Relaxed structures: Ag4AuSnSb2

In Ag4AuSnSb2, a fraction x of the Sb atoms was replaced by Bi. Every composition used one cell of 16 atoms with 4 of these sites, and the atoms and the lattice relaxed.

Ag4AuSnSb2 (P-4m2), relaxed in r2SCAN (VASP):
{"group": "P-4m2", "cell": {"a": 4.303, "c": 8.944}, "sites": [["Ag", "1b", 0.5, 0.5, 0], ["Ag", "1c", 0.5, 0.5, 0.5], ["Ag", "2g", 0, 0.5, 0.7499], ["Au", "1a", 0, 0, 0], ["Sb", "2g", 0, 0.5, 0.2221], ["Sn", "1d", 0, 0, 0.5]]}

Ag8Au2Sn2BiSb3 (Fmm2), relaxed in PBEsol (VASP):
{"group": "Fmm2", "cell": {"a": 8.515, "b": 8.549, "c": 17.712}, "sites": [["Ag", "4a", 0, 0, 0.1301], ["Ag", "4a", 0, 0, 0.6241], ["Ag", "8b", 0.25, 0.25, 0.3729], ["Ag", "8d", 0.2454, 0, 0.5021], ["Ag", "8d", 0.2489, 0, 0.7482], ["Au", "8c", 0, 0.2466, 0.7484], ["Bi", "4a", 0, 0, 0.3661], ["Sb", "4a", 0, 0, 0.8602], ["Sb", "8b", 0.25, 0.25, 0.1371], ["Sn", "8c", 0, 0.2409, 0.001]]}

Ag4AuSnBiSb (I212121), unstable to distortion according to a learned potential, relaxed in PBEsol (VASP):
{"group": "I2_12_12_1", "cell": {"a": 6.054, "b": 6.059, "c": 17.8}, "sites": [["Ag", "4a", 0.247, 0, 0.75], ["Ag", "4b", 0.25, 0.0102, 0], ["Ag", "4c", 0, 0.25, 0.3679], ["Ag", "4c", 0, 0.25, 0.8758], ["Au", "4a", 0.2426, 0.5, 0.75], ["Bi", "4c", 0, 0.25, 0.1335], ["Sb", "4c", 0, 0.25, 0.6392], ["Sn", "4b", 0.25, 0.4803, 0.5]]}

Ag8Au2Sn2Bi3Sb (Fmm2), unstable to distortion according to a learned potential, relaxed in PBEsol (VASP):
{"group": "Fmm2", "cell": {"a": 8.529, "b": 8.654, "c": 17.91}, "sites": [["Ag", "4a", 0, 0, 0.3769], ["Ag", "4a", 0, 0, 0.8623], ["Ag", "8b", 0.25, 0.25, 0.1279], ["Ag", "8c", 0, 0.2398, 0.5014], ["Ag", "8c", 0, 0.2485, 0.248], ["Au", "8d", 0.2457, 0, 0.249], ["Bi", "4a", 0, 0, 0.6328], ["Bi", "8b", 0.25, 0.25, 0.3657], ["Sb", "4a", 0, 0, 0.1407], ["Sn", "8d", 0.2343, 0, 0.0017]]}

Ag4AuSnBi2 (P-4m2), relaxed in r2SCAN (VASP):
{"group": "P-4m2", "cell": {"a": 4.371, "c": 9.098}, "sites": [["Ag", "1b", 0.5, 0.5, 0], ["Ag", "1c", 0.5, 0.5, 0.5], ["Ag", "2g", 0, 0.5, 0.7614], ["Au", "1a", 0, 0, 0], ["Bi", "2g", 0, 0.5, 0.2309], ["Sn", "1d", 0, 0, 0.5]]}

Ag4AuSnBi2 (P-4m2), relaxed in PBEsol (VASP):
{"group": "P-4m2", "cell": {"a": 4.313, "c": 8.982}, "sites": [["Ag", "1b", 0.5, 0.5, 0], ["Ag", "1c", 0.5, 0.5, 0.5], ["Ag", "2g", 0, 0.5, 0.7594], ["Au", "1a", 0, 0, 0], ["Bi", "2g", 0, 0.5, 0.2306], ["Sn", "1d", 0, 0, 0.5]]}
